Relaxed structures: MgZn3O4

In MgZn3O4, every Zn atom was replaced by Cu or Cd. Each began in the structure of MgZn3O4, and the atoms and the lattice relaxed within its symmetry.

MgCu3O4 (P3m1), relaxed in PBEsol (VASP):
{"group": "P3m1", "cell": {"a": 3.163, "c": 20.875}, "sites": [["Cu", "1a", 0, 0, 0.1265], ["Cu", "1a", 0, 0, 0.3759], ["Cu", "1a", 0, 0, 0.8767], ["Cu", "1c", "2/3", "1/3", 0.002], ["Cu", "1c", "2/3", "1/3", 0.2513], ["Cu", "1c", "2/3", "1/3", 0.7511], ["Mg", "1a", 0, 0, 0.6253], ["Mg", "1c", "2/3", "1/3", 0.499], ["O", "1a", 0, 0, 0.2184], ["O", "1a", 0, 0, 0.47], ["O", "1a", 0, 0, 0.7209], ["O", "1a", 0, 0, 0.9685], ["O", "1c", "2/3", "1/3", 0.0937], ["O", "1c", "2/3", "1/3", 0.3427], ["O", "1c", "2/3", "1/3", 0.5939], ["O", "1c", "2/3", "1/3", 0.8448]]}

MgCd3O4 (P3m1), relaxed in PBEsol (VASP):
{"group": "P3m1", "cell": {"a": 3.523, "c": 22.65}, "sites": [["Cd", "1a", 0, 0, 0.1287], ["Cd", "1a", 0, 0, 0.3906], ["Cd", "1a", 0, 0, 0.8665], ["Cd", "1c", "2/3", "1/3", 0.2595], ["Cd", "1c", "2/3", "1/3", 0.7354], ["Cd", "1c", "2/3", "1/3", 0.9976], ["Mg", "1a", 0, 0, 0.6152], ["Mg", "1c", "2/3", "1/3", 0.5082], ["O", "1a", 0, 0, 0.2259], ["O", "1a", 0, 0, 0.4888], ["O", "1a", 0, 0, 0.7019], ["O", "1a", 0, 0, 0.9636], ["O", "1c", "2/3", "1/3", 0.0947], ["O", "1c", "2/3", "1/3", 0.357], ["O", "1c", "2/3", "1/3", 0.5943], ["O", "1c", "2/3", "1/3", 0.8326]]}
